BeAg2SnTe3S (P1)

BeAg2SnTe3S was built from BeAg2SnS4 (I-4) by replacing 75% of the S by Te in an ordered pattern.

Method
HSE06: hybrid DFT (VASP), gave the structure
r2SCAN: meta-GGA DFT (VASP), relaxed for itself
PET-OMat-S: machine-learned potential, relaxed for itself

Computing times, on virtual CPUs of a shared Intel Xeon server
Method | k-points | One run
HSE06 (VASP) | 3×3×3 | 5.4 min on 16 CPUs
r2SCAN (VASP) | 7×7×7 | 4.2 min on 8 CPUs
r2SCANh (VASP) | 3×3×3 | 5.9 min on 12 CPUs
PET-OMat-S | n/a | under 1 s on 1 CPU
One run is the wall time to compute the 8-atom cell from scratch, at fixed geometry with those k-points, plus any analysis of its bands, orbitals and charges, which differs between methods. Semilocal runs correct the energies, forces and stresses of HSE06 (VASP) and r2SCANh (VASP) for a coarse k-mesh, and a single run's time leaves them out.

Spin-orbit coupling is left out of the properties listed below, though the crystal holds Te. The formation energy's elemental references include the S8 molecule. The HSE06 k-mesh is coarse, which can put its gap about 0.05 eV off.

Structure
Triclinic, P1 (No. 1), with a = 6.136 Å, b = 6.277 Å, c = 7.172 Å, α = 64.2°, β = 66.3°, γ = 90.0°
Be (0.514, 0.514, 0.023)
Te (0.384, 0.842, 0.773), (0.158, 0.177, 0.221), (0.842, 0.393, 0.774)
S (0.616, 0.596, 0.231)
Ag (0.972, 0.971, 0.013), (0.276, 0.742, 0.473)
Sn (0.737, 0.265, 0.493)

Properties
Property | HSE06 | r2SCAN | PET-OMat-S
Band gap (eV) | 1.33 | 0.74 | n/a
Formation energy (eV/atom) | −0.337 | −0.304 | −0.259
Volume per atom (Å³) | 27.81 | 27.82 | 28.38
Bulk modulus (GPa) | n/a | n/a | 44
Harmonic-mean electron mass (m_e) | n/a | 0.266 | n/a
Harmonic-mean hole mass (m_e) | n/a | 0.26 | n/a

In HSE06 the gap is nearly direct; the valence edge is mainly Te p. BEEF-vdW in the program VASP disagrees on the harmonic-mean electron mass, giving 0.088 m_e. PBEsol in the program VASP disagrees on the band gap, giving 0.33 eV.

Stability
At 0 K, PET-OMat-S finds no imaginary vibration in a supercell of 64 atoms. Its HSE06 energy of mixing from BeAg2SnS4 and BeAg2SnTe4 in the I-4 structure is +18 meV/atom.